Relaxed structures: In2Ga2Se3Te

One point defect at a time was put into strained In2Ga2Se3Te: In-on-Ga antisite (next to 1 Ga and 3 Se); Se-on-Te antisite. The perfect cell has 32 atoms. Its lattice was held, and the atoms relaxed.

A neutral In-on-Ga antisite (next to 1 Ga and 3 Se) in In2Ga2Se3Te (P1), under +1% of biaxial strain in the (100) plane (on the ordered crystal's own axes), 32-atom cell, relaxed in PBE+D3(BJ):
32
Lattice="-2.0163 -5.8052 8.1124 -6.042 -1.1898 -8.1067 8.0583 -6.9949 0.0022" pbc="T T T"
Te -2.001 -5.728 -6.917
Se -4.029 -2.488 -6.918
Se 2.012 -8.19 -4.092
Se -1.991 -8.326 -3.975
Se -3.907 -4.604 -3.819
Se 0.012 -4.517 -3.724
In -4.01 -7.066 -2.782
In 0.016 -7.029 -2.778
In 4.016 -7.035 -2.786
In 2.02 -10.44 -2.626
Ga -2.003 -3.468 -2.626
Ga -2.006 -10.394 -0.154
Ga -2.023 -3.415 -0.138
Ga 2.017 -3.397 -0.139
Ga 2.018 -10.391 0.006
In -4.035 -7.078 -0.03
In 0.015 -7.088 -0.022
In 4.016 -7.089 -0.032
In 0.001 -0.075 -0.026
Se -2.015 -8.297 1.177
Se 6.039 -8.301 1.176
Te 0.003 -4.537 1.207
Te -0.036 -11.535 1.254
Se 2.018 -8.261 1.26
Te -4.004 -4.562 1.262
Se -4.048 -7.15 4.142
Se -0.008 -7.12 4.132
Se 5.927 -10.406 4.294
Se 1.997 -10.324 4.385
In -2.04 -5.873 5.335
Ga 4.018 -9.262 5.469
Ga -0.003 -9.234 5.491

A neutral Se-on-Te antisite in In2Ga2Se3Te (P1), under +1% of biaxial strain in the (100) plane (on the ordered crystal's own axes), 32-atom cell, relaxed in PBE+D3(BJ):
32
Lattice="-2.0163 -5.8052 8.1124 -6.042 -1.1898 -8.1067 8.0583 -6.9949 0.0022" pbc="T T T"
Te -2.042 -5.726 -6.911
Se -4.057 -2.542 -6.912
Se -2.011 -8.312 -3.964
Se 2.014 -8.312 -3.964
Se -0.003 -4.534 -3.777
Se -4.035 -4.538 -3.719
In -4.038 -7.052 -2.761
In 0.002 -7.026 -2.774
In 4.034 -7.05 -2.757
Ga 2.018 -10.435 -2.61
Ga -2.002 -3.456 -2.637
Ga -2.016 -10.378 -0.123
Ga 2.025 -10.377 -0.119
Ga -1.943 -3.452 -0.143
Ga 1.942 -3.445 -0.15
In -4.062 -7.103 -0.008
In 4.06 -7.104 -0.005
In 0.003 -6.998 -0.019
In -0.001 -0.088 -0.019
Se 0.003 -4.527 1.012
Te 0.003 -11.528 1.223
Se -2 -8.261 1.19
Se 2.001 -8.262 1.198
Se 6.072 -8.349 1.199
Te -3.998 -4.542 1.208
Se -4.035 -7.132 4.134
Se -0.006 -7.121 4.123
Se 2.015 -10.338 4.397
Se 6.049 -10.338 4.39
In -2.019 -5.859 5.34
Ga -0.021 -9.251 5.468
Ga 4.034 -9.245 5.493
